Relaxed structures: GaAl3As2P2

A uniaxial stress strained GaAl3As2P2 along [010]. Positive strain is tensile. Indices refer to the conventional cell of the ordered crystal (Pm). The atoms and the rest of the lattice relaxed, so that the only stress is the imposed one.

GaAl3As2P2 (Pm), -1.5% uniaxial strain along [010], relaxed in r2SCAN (VASP):
{"group": "Pm", "cell": {"a": 5.598, "b": 3.882, "c": 7.885, "beta": 90.02}, "sites": [["Al", "1a", 0.4932, 0, 0.5066], ["Al", "1a", 0.5094, 0, 0.9931], ["Al", "1b", 0.0087, 0.5, 0.2565], ["As", "1a", 0.7479, 0, 0.2537], ["As", "1b", 0.249, 0.5, 0.9966], ["Ga", "1b", 0.9933, 0.5, 0.7436], ["P", "1a", 0.7491, 0, 0.7462], ["P", "1b", 0.2494, 0.5, 0.5038]]}

GaAl3As2P2 (Pm), -1.5% uniaxial strain along [010], relaxed in PBEsol (ABINIT):
{"group": "Pm", "cell": {"a": 5.598, "b": 3.881, "c": 7.888, "beta": 90.02}, "sites": [["Al", "1a", 0.4931, 0, 0.5069], ["Al", "1a", 0.5097, 0, 0.9928], ["Al", "1b", 0.009, 0.5, 0.2565], ["As", "1a", 0.7473, 0, 0.2538], ["As", "1b", 0.2484, 0.5, 0.996], ["Ga", "1b", 0.9933, 0.5, 0.7435], ["P", "1a", 0.7503, 0, 0.746], ["P", "1b", 0.2489, 0.5, 0.5045]]}

GaAl3As2P2 (Pm), -3% uniaxial strain along [010], relaxed in r2SCAN (VASP):
{"group": "Pm", "cell": {"a": 5.635, "b": 3.823, "c": 7.887, "beta": 90.03}, "sites": [["Al", "1a", 0.4943, 0, 0.5067], ["Al", "1a", 0.5105, 0, 0.9931], ["Al", "1b", 0.0097, 0.5, 0.2564], ["As", "1a", 0.7467, 0, 0.2537], ["As", "1b", 0.2478, 0.5, 0.9966], ["Ga", "1b", 0.9945, 0.5, 0.7436], ["P", "1a", 0.7483, 0, 0.7462], ["P", "1b", 0.2482, 0.5, 0.5038]]}

GaAl3As2P2 (Pm), -3% uniaxial strain along [010], relaxed in PBEsol (ABINIT):
{"group": "Pm", "cell": {"a": 5.636, "b": 3.822, "c": 7.892, "beta": 90.02}, "sites": [["Al", "1a", 0.4943, 0, 0.5069], ["Al", "1a", 0.5108, 0, 0.9928], ["Al", "1b", 0.0102, 0.5, 0.2565], ["As", "1a", 0.7461, 0, 0.2537], ["As", "1b", 0.2471, 0.5, 0.996], ["Ga", "1b", 0.9944, 0.5, 0.7436], ["P", "1a", 0.7494, 0, 0.746], ["P", "1b", 0.2477, 0.5, 0.5045]]}

GaAl3As2P2 (Pm), -4.5% uniaxial strain along [010], relaxed in r2SCAN (VASP):
{"group": "Pm", "cell": {"a": 5.67, "b": 3.764, "c": 7.89, "beta": 90.03}, "sites": [["Al", "1a", 0.4954, 0, 0.5067], ["Al", "1a", 0.5116, 0, 0.9932], ["Al", "1b", 0.0109, 0.5, 0.2563], ["As", "1a", 0.7454, 0, 0.2537], ["As", "1b", 0.2465, 0.5, 0.9965], ["Ga", "1b", 0.9956, 0.5, 0.7437], ["P", "1a", 0.7475, 0, 0.7462], ["P", "1b", 0.247, 0.5, 0.5038]]}

GaAl3As2P2 (Pm), -4.5% uniaxial strain along [010], relaxed in PBEsol (ABINIT):
{"group": "Pm", "cell": {"a": 5.673, "b": 3.763, "c": 7.896, "beta": 90.02}, "sites": [["Al", "1a", 0.4955, 0, 0.507], ["Al", "1a", 0.5121, 0, 0.9929], ["Al", "1b", 0.0114, 0.5, 0.2563], ["As", "1a", 0.7448, 0, 0.2538], ["As", "1b", 0.2458, 0.5, 0.9959], ["Ga", "1b", 0.9957, 0.5, 0.7436], ["P", "1a", 0.7484, 0, 0.7461], ["P", "1b", 0.2463, 0.5, 0.5045]]}

GaAl3As2P2 (Pm), -4.5% uniaxial strain along [010], other dimensions held, relaxed in r2SCAN (VASP):
{"group": "Pm", "cell": {"a": 5.563, "b": 3.764, "c": 7.877, "beta": 90.01}, "sites": [["Al", "1a", 0.4955, 0, 0.5067], ["Al", "1a", 0.5119, 0, 0.9931], ["Al", "1b", 0.0111, 0.5, 0.2563], ["As", "1a", 0.745, 0, 0.2536], ["As", "1b", 0.2462, 0.5, 0.9964], ["Ga", "1b", 0.9957, 0.5, 0.7436], ["P", "1a", 0.7475, 0, 0.7462], ["P", "1b", 0.2471, 0.5, 0.5039]]}

GaAl3As2P2 (Pm), -4.5% uniaxial strain along [010], other dimensions held, relaxed in PBEsol (ABINIT):
{"group": "Pm", "cell": {"a": 5.558, "b": 3.763, "c": 7.884, "beta": 90.01}, "sites": [["Al", "1a", 0.4957, 0, 0.507], ["Al", "1a", 0.5123, 0, 0.9929], ["Al", "1b", 0.0117, 0.5, 0.2563], ["As", "1a", 0.7443, 0, 0.2537], ["As", "1b", 0.2454, 0.5, 0.9958], ["Ga", "1b", 0.9957, 0.5, 0.7435], ["P", "1a", 0.7484, 0, 0.7461], ["P", "1b", 0.2465, 0.5, 0.5046]]}
